Relaxed structures: TiPtGe

In TiPtGe, one Ge atom in 8 was replaced by Mg, Br or Pb. All runs used one cell of 24 atoms, in which the atoms and the lattice relaxed.

Mg substituting for Ge in TiPtGe (F-43m), 1 in 8, spin-polarized, relaxed in r2SCAN:
{"group": "F-43m", "cell": {"a": 11.944}, "sites": [["Ge", "4c", 0.25, 0.25, 0.25], ["Ge", "24f", 0, 0, 0.2485], ["Mg", "4d", 0.25, 0.25, 0.75], ["Pt", "16e", 0.1233, 0.1233, 0.6233], ["Pt", "16e", 0.125, 0.125, 0.125], ["Ti", "4a", 0, 0, 0], ["Ti", "4b", 0, 0, 0.5], ["Ti", "24g", 0.0025, 0.25, 0.25]]}

Mg substituting for Ge in TiPtGe (F-43m), 1 in 8, spin-polarized, relaxed in PBEsol:
{"group": "F-43m", "cell": {"a": 11.888}, "sites": [["Ge", "4c", 0.25, 0.25, 0.25], ["Ge", "24f", 0, 0, 0.2484], ["Mg", "4d", 0.25, 0.25, 0.75], ["Pt", "16e", 0.1231, 0.1231, 0.6231], ["Pt", "16e", 0.125, 0.125, 0.125], ["Ti", "4a", 0, 0, 0], ["Ti", "4b", 0, 0, 0.5], ["Ti", "24g", 0.0024, 0.25, 0.25]]}

Mg substituting for Ge in TiPtGe (F-43m), 1 in 8, spin-polarized, relaxed in r2SCAN+rVV10:
{"group": "F-43m", "cell": {"a": 11.91}, "sites": [["Ge", "4c", 0.25, 0.25, 0.25], ["Ge", "24f", 0, 0, 0.2485], ["Mg", "4d", 0.25, 0.25, 0.75], ["Pt", "16e", 0.1233, 0.1233, 0.6233], ["Pt", "16e", 0.125, 0.125, 0.125], ["Ti", "4a", 0, 0, 0], ["Ti", "4b", 0, 0, 0.5], ["Ti", "24g", 0.0024, 0.25, 0.25]]}

Br substituting for Ge in TiPtGe (F-43m), 1 in 8, spin-polarized, relaxed in r2SCAN:
{"group": "F-43m", "cell": {"a": 11.989}, "sites": [["Br", "4d", 0.25, 0.25, 0.75], ["Ge", "4c", 0.25, 0.25, 0.25], ["Ge", "24f", 0, 0, 0.2476], ["Pt", "16e", 0.1195, 0.1195, 0.6195], ["Pt", "16e", 0.1257, 0.1257, 0.1257], ["Ti", "4a", 0, 0, 0], ["Ti", "4b", 0, 0, 0.5], ["Ti", "24g", 0.0054, 0.25, 0.25]]}

Br substituting for Ge in TiPtGe (F-43m), 1 in 8, spin-polarized, relaxed in PBEsol:
{"group": "F-43m", "cell": {"a": 11.925}, "sites": [["Br", "4d", 0.25, 0.25, 0.75], ["Ge", "4c", 0.25, 0.25, 0.25], ["Ge", "24f", 0, 0, 0.2478], ["Pt", "16e", 0.1205, 0.1205, 0.6205], ["Pt", "16e", 0.1257, 0.1257, 0.1257], ["Ti", "4a", 0, 0, 0], ["Ti", "4b", 0, 0, 0.5], ["Ti", "24g", 0.0054, 0.25, 0.25]]}

Br substituting for Ge in TiPtGe (F-43m), 1 in 8, spin-polarized, relaxed in r2SCAN+rVV10:
{"group": "F-43m", "cell": {"a": 11.952}, "sites": [["Br", "4d", 0.25, 0.25, 0.75], ["Ge", "4c", 0.25, 0.25, 0.25], ["Ge", "24f", 0, 0, 0.2476], ["Pt", "16e", 0.1197, 0.1197, 0.6197], ["Pt", "16e", 0.1256, 0.1256, 0.1256], ["Ti", "4a", 0, 0, 0], ["Ti", "4b", 0, 0, 0.5], ["Ti", "24g", 0.0052, 0.25, 0.25]]}

Pb substituting for Ge in TiPtGe (F-43m), 1 in 8, relaxed in r2SCAN:
{"group": "F-43m", "cell": {"a": 11.984}, "sites": [["Ge", "4c", 0.25, 0.25, 0.25], ["Ge", "24f", 0, 0, 0.2498], ["Pb", "4d", 0.25, 0.25, 0.75], ["Pt", "16e", 0.1206, 0.1206, 0.6206], ["Pt", "16e", 0.1251, 0.1251, 0.1251], ["Ti", "4a", 0, 0, 0], ["Ti", "4b", 0, 0, 0.5], ["Ti", "24g", 0.0029, 0.25, 0.25]]}

Pb substituting for Ge in TiPtGe (F-43m), 1 in 8, relaxed in PBEsol:
{"group": "F-43m", "cell": {"a": 11.928}, "sites": [["Ge", "4c", 0.25, 0.25, 0.25], ["Ge", "24f", 0, 0, 0.2495], ["Pb", "4d", 0.25, 0.25, 0.75], ["Pt", "16e", 0.1205, 0.1205, 0.6205], ["Pt", "16e", 0.1251, 0.1251, 0.1251], ["Ti", "4a", 0, 0, 0], ["Ti", "4b", 0, 0, 0.5], ["Ti", "24g", 0.0028, 0.25, 0.25]]}

Pb substituting for Ge in TiPtGe (F-43m), 1 in 8, relaxed in r2SCAN+rVV10:
{"group": "F-43m", "cell": {"a": 11.949}, "sites": [["Ge", "4c", 0.25, 0.25, 0.25], ["Ge", "24f", 0, 0, 0.2497], ["Pb", "4d", 0.25, 0.25, 0.75], ["Pt", "16e", 0.1206, 0.1206, 0.6206], ["Pt", "16e", 0.1251, 0.1251, 0.1251], ["Ti", "4a", 0, 0, 0], ["Ti", "4b", 0, 0, 0.5], ["Ti", "24g", 0.0028, 0.25, 0.25]]}
